Computed properties of Mg4S2SeTe (C2/m)

Mg4S2SeTe was built from Pb4S2SeTe (C2/m; itself made from Pb2SSe by substitution) by replacing Pb by Sn, then replacing Sn by Mg.

We optimised the atoms and lattice with plane-wave r2SCAN, keeping the symmetry. For comparison we relaxed it with the hybrid HSE06, PBEsol and the machine-learned potential PET-OMat-S.

Computing times, on virtual CPUs of a shared Intel Xeon server
Method | k-points | One run
r2SCAN | 9×9×5 | 86 s on 6 CPUs
PBEsol | 9×9×5 | 2.4 min on 4 CPUs
HSE06 | 9×9×5 | 3 min on 8 CPUs
PET-OMat-S | n/a | under 1 s on 1 CPU
One run is the wall time to compute the 8-atom cell from scratch, at fixed geometry with those k-points, plus any analysis of its bands, orbitals and charges, which differs between methods.

Spin-orbit coupling is left out of the properties listed below, though the crystal holds Te. The formation energy's elemental references include the S8 molecule.

The crystal is monoclinic, C2/m (No. 12), with a = 12.817 Å, b = 3.863 Å, c = 6.718 Å, β = 100.0°. Its sites are S 4i (0.2502, 0, 0.256); Se 2c (0, 0, 1/2); Te 2b (0, 1/2, 0); Mg 4i (0.1372, 0, 0.862), 4i (0.3701, 0, 0.609).

Band gap (eV): r2SCAN gives 1.49, HSE06 gives 1.65, PBEsol gives 0.87
Formation energy (eV/atom): r2SCAN gives −1.399, HSE06 gives −1.332, PBEsol gives −1.219, PET-OMat-S gives −1.174
Volume per atom (Å³): r2SCAN gives 20.47, HSE06 gives 20.34, PBEsol gives 20.15, PET-OMat-S gives 20.79
Bulk modulus (GPa): PET-OMat-S gives 59

In r2SCAN the gap is nearly direct; the valence edge is mainly Te p; the conduction edge is mainly Mg s.

At 0 K, PET-OMat-S finds no imaginary vibration in a supercell of 64 atoms.